Relaxed structures: Sc3TaN4

In Sc3TaN4, every Sc atom was replaced by Y or Lu. Each began in the structure of Sc3TaN4, and the atoms and the lattice relaxed within its symmetry.

Sc3TaN4 (Cmmm), relaxed in optB88-vdW (VASP):
{"group": "Cmmm", "cell": {"a": 6.34, "b": 8.911, "c": 3.147}, "sites": [["N", "4h", 0.2433, 0.5, 0.5], ["N", "4i", 0, 0.2557, 0], ["Sc", "2a", 0, 0, 0], ["Sc", "4f", 0.25, 0.25, 0.5], ["Ta", "2b", 0, 0.5, 0]]}

Sc3TaN4 (Cmmm), relaxed in r2SCAN (our DFT code):
{"group": "Cmmm", "cell": {"a": 6.322, "b": 8.887, "c": 3.138}, "sites": [["N", "4h", 0.2427, 0.5, 0.5], ["N", "4i", 0, 0.2563, 0], ["Sc", "2a", 0, 0, 0], ["Sc", "4f", 0.25, 0.25, 0.5], ["Ta", "2b", 0, 0.5, 0]]}

Sc3TaN4 (Cmmm), relaxed in OFR2 (VASP):
{"group": "Cmmm", "cell": {"a": 6.309, "b": 8.869, "c": 3.131}, "sites": [["N", "4h", 0.2436, 0.5, 0.5], ["N", "4i", 0, 0.2556, 0], ["Sc", "2a", 0, 0, 0], ["Sc", "4f", 0.25, 0.25, 0.5], ["Ta", "2b", 0, 0.5, 0]]}

Y3TaN4 (Cmmm), relaxed in optB88-vdW (VASP):
{"group": "Cmmm", "cell": {"a": 6.736, "b": 9.454, "c": 3.339}, "sites": [["N", "4h", 0.2285, 0.5, 0.5], ["N", "4i", 0, 0.2654, 0], ["Ta", "2b", 0, 0.5, 0], ["Y", "2a", 0, 0, 0], ["Y", "4f", 0.25, 0.25, 0.5]]}

Y3TaN4 (Cmmm), relaxed in r2SCAN (our DFT code):
{"group": "Cmmm", "cell": {"a": 6.727, "b": 9.44, "c": 3.333}, "sites": [["N", "4h", 0.2274, 0.5, 0.5], ["N", "4i", 0, 0.2666, 0], ["Ta", "2b", 0, 0.5, 0], ["Y", "2a", 0, 0, 0], ["Y", "4f", 0.25, 0.25, 0.5]]}

Y3TaN4 (Cmmm), relaxed in OFR2 (VASP):
{"group": "Cmmm", "cell": {"a": 6.695, "b": 9.398, "c": 3.318}, "sites": [["N", "4h", 0.2286, 0.5, 0.5], ["N", "4i", 0, 0.2655, 0], ["Ta", "2b", 0, 0.5, 0], ["Y", "2a", 0, 0, 0], ["Y", "4f", 0.25, 0.25, 0.5]]}

Lu3TaN4 (Cmmm), relaxed in optB88-vdW (VASP):
{"group": "Cmmm", "cell": {"a": 6.588, "b": 9.254, "c": 3.268}, "sites": [["Lu", "2a", 0, 0, 0], ["Lu", "4f", 0.25, 0.25, 0.5], ["N", "4h", 0.236, 0.5, 0.5], ["N", "4i", 0, 0.2598, 0], ["Ta", "2b", 0, 0.5, 0]]}

Lu3TaN4 (Cmmm), relaxed in r2SCAN (our DFT code):
{"group": "Cmmm", "cell": {"a": 6.56, "b": 9.217, "c": 3.255}, "sites": [["Lu", "2a", 0, 0, 0], ["Lu", "4f", 0.25, 0.25, 0.5], ["N", "4h", 0.2358, 0.5, 0.5], ["N", "4i", 0, 0.26, 0], ["Ta", "2b", 0, 0.5, 0]]}

Lu3TaN4 (Cmmm), relaxed in OFR2 (VASP):
{"group": "Cmmm", "cell": {"a": 6.537, "b": 9.186, "c": 3.244}, "sites": [["Lu", "2a", 0, 0, 0], ["Lu", "4f", 0.25, 0.25, 0.5], ["N", "4h", 0.2364, 0.5, 0.5], ["N", "4i", 0, 0.2595, 0], ["Ta", "2b", 0, 0.5, 0]]}

Y3TaN4 (Cmmm), held on the lattice of Sc3TaN4, relaxed in PBEsol (our DFT code):
{"group": "Cmmm", "cell": {"a": 6.28, "b": 8.829, "c": 3.117}, "sites": [["N", "4h", 0.2301, 0.5, 0.5], ["N", "4i", 0, 0.2637, 0], ["Ta", "2b", 0, 0.5, 0], ["Y", "2a", 0, 0, 0], ["Y", "4f", 0.25, 0.25, 0.5]]}

Y3TaN4 (Cmmm), held on the lattice of Sc3TaN4, relaxed in optB88-vdW (VASP):
{"group": "Cmmm", "cell": {"a": 6.34, "b": 8.911, "c": 3.147}, "sites": [["N", "4h", 0.231, 0.5, 0.5], ["N", "4i", 0, 0.2631, 0], ["Ta", "2b", 0, 0.5, 0], ["Y", "2a", 0, 0, 0], ["Y", "4f", 0.25, 0.25, 0.5]]}

Y3TaN4 (Cmmm), held on the lattice of Sc3TaN4, relaxed in r2SCAN (our DFT code):
{"group": "Cmmm", "cell": {"a": 6.322, "b": 8.887, "c": 3.138}, "sites": [["N", "4h", 0.2299, 0.5, 0.5], ["N", "4i", 0, 0.2641, 0], ["Ta", "2b", 0, 0.5, 0], ["Y", "2a", 0, 0, 0], ["Y", "4f", 0.25, 0.25, 0.5]]}

Y3TaN4 (Cmmm), held on the lattice of Sc3TaN4, relaxed in OFR2 (VASP):
{"group": "Cmmm", "cell": {"a": 6.309, "b": 8.869, "c": 3.131}, "sites": [["N", "4h", 0.2312, 0.5, 0.5], ["N", "4i", 0, 0.263, 0], ["Ta", "2b", 0, 0.5, 0], ["Y", "2a", 0, 0, 0], ["Y", "4f", 0.25, 0.25, 0.5]]}
